Tetragonal W5Co2MnNi2 from first principles

This crystal was derived from Fe5Co2PtNi2 (P4/mmm; itself made from CoFe by substitution) by replacing Pt by Mn, then replacing Fe by W.

How was it computed?
VASP relaxed the cell in PBEsol, with PBE PAW potentials (Mn_pv, Co, Ni, W_sv), a 500 eV cutoff, Gaussian smearing of 0.1 eV. A copy was also relaxed with the machine-learned potential MACE-MPA-0.

Computing times, on virtual CPUs of a shared server
Method | k-points | One run
PBEsol (VASP) | 10×10×2 | not given
r2SCAN (Quantum ESPRESSO) | 10×10×2 | 19 min on 16 CPUs
MACE-MPA-0 | n/a | under 1 s on 1 CPU
One run is the wall time to compute the 10-atom cell from scratch, at fixed geometry with those k-points, plus any analysis of its bands, orbitals and charges, which differs between methods.

A machine-learned potential finds that this structure, once disturbed, distorts and gains at least 142 meV per atom. The density of states is a broadened average over interpolated bands, and can be 20% or more from the value at the Fermi level itself. The properties listed below are for a state with no moment on Co, Mn or Ni. The formation energy's elemental references include antiferromagnetic fcc Mn.

Where are the atoms?
The crystal is tetragonal, P4/mmm (No. 123), with a = 3.139 Å, c = 13.196 Å. Its sites are W 2g (0, 0, 0.1016), 2g (0, 0, 0.3002), 1b (0, 0, 1/2); Co 2h (1/2, 1/2, 0.2046); Ni 2h (1/2, 1/2, 0.4003); Mn 1c (1/2, 1/2, 0).

What does the calculation predict?
Property | Method and value
Formation energy (eV/atom) | PBEsol gives 0.207, MACE-MPA-0 gives 0.201
Volume per atom (Å³) | PBEsol gives 13.00, MACE-MPA-0 gives 13.33
Density of states at E_F (states/eV per atom) | PBEsol gives 1.17

It has no band gap in PBEsol, and the states at the Fermi level are mainly W d and Co d.

What is known of its stability?
At 0 K, MACE-MPA-0 finds it unstable against strain. In PBEsol it is unstable against its elements.